Crystal record: Mg5VO6 (C2/m)

The starting structure is a calculated one from the Alexandria database (agm006120230).

We optimised the atoms and lattice with plane-wave r2SCAN in our DFT code, keeping the symmetry. We then ran the hybrid HSE06 (VASP) on the result. For comparison we relaxed it with PBEsol (our DFT code).

Computing times, on virtual CPUs of a shared AMD EPYC server
Method | k-points | One run
r2SCAN (our DFT code) | 6×6×5 | 2 min on 1 CPU
r2SCAN (VASP) | 6×6×5 | not given
PBEsol (our DFT code) | 6×6×5 | 78 s on 1 CPU
mBEEF (VASP) | 6×6×5 | not given
r2SCAN+D3(BJ)-ATM (our DFT code) | 6×6×5 | 55 s on 1 CPU
HSEsol (VASP) | 3×3×3 | not given
HSE06 (VASP) | 3×3×3 | not given
PBEsol+DMFT (w2dynamics) | 8×8×8 | not given
One run is the wall time to compute the 12-atom cell from scratch, at fixed geometry with those k-points, plus any analysis of its bands, orbitals and charges, which differs between methods. DMFT's k-points and times are for primitive cells, which can have fewer atoms, and one run covers its bands and all the iterations of its loop.

Bulk Mg5VO6 was computed with parallel spins. At its relaxed geometry under PBEsol, the lower of two antiparallel starts ends within 15 meV per magnetic atom, so the true order is left open.

The crystal is monoclinic (C2/m). Its primitive cell in POSCAR format:
Mg5VO6
1.0
2.588 -4.484 0.0008
2.588 4.484 0.0008
-1.7259 0 4.8778
O Mg V
6 5 1
Direct
0.2457 0.2457 0.7547
0.7543 0.7543 0.2453
0.0764 0.4156 0.2472
0.9236 0.5844 0.7528
0.5844 0.9236 0.7528
0.4156 0.0764 0.2472
0 0 0
0.6662 0.3338 0
0.3338 0.6662 0
0.8331 0.1669 0.5
0.1669 0.8331 0.5
0.5 0.5 0.5

Mg has 6 O at 2.07 to 2.12 Å; V has 6 O at 2.15 Å.

Property | r2SCAN | HSE06 | PBEsol
Band gap (eV) | 1.84 | 3.04 | 0.65
Formation energy (eV/atom) | −2.833 | n/a | −2.559
Spin moment per atom (μB) | 0.25 | 0.25 | 0.25
Volume per atom (Å³) | 9.43 | n/a | 9.42
Bulk modulus (GPa) | n/a | n/a | 165
Harmonic-mean electron mass (m_e) | 0.365 | n/a | 0.347

In r2SCAN the valence edge is mainly V d; the conduction edge is mainly Mg s and O s. Dynamical mean-field theory (PBEsol+DMFT in w2dynamics; U = 5.8 eV and J = 0.64 eV on V d; a static U of 8 eV on O p) describes the paramagnet at 600 K. Such results depend on U and J. The paramagnet is an insulator, but the Monte Carlo doesn't settle the size of its gap. It has unscreened d moments of up to 2.9 μB.

At 0 K, PBEsol finds no imaginary vibration at the zone centre.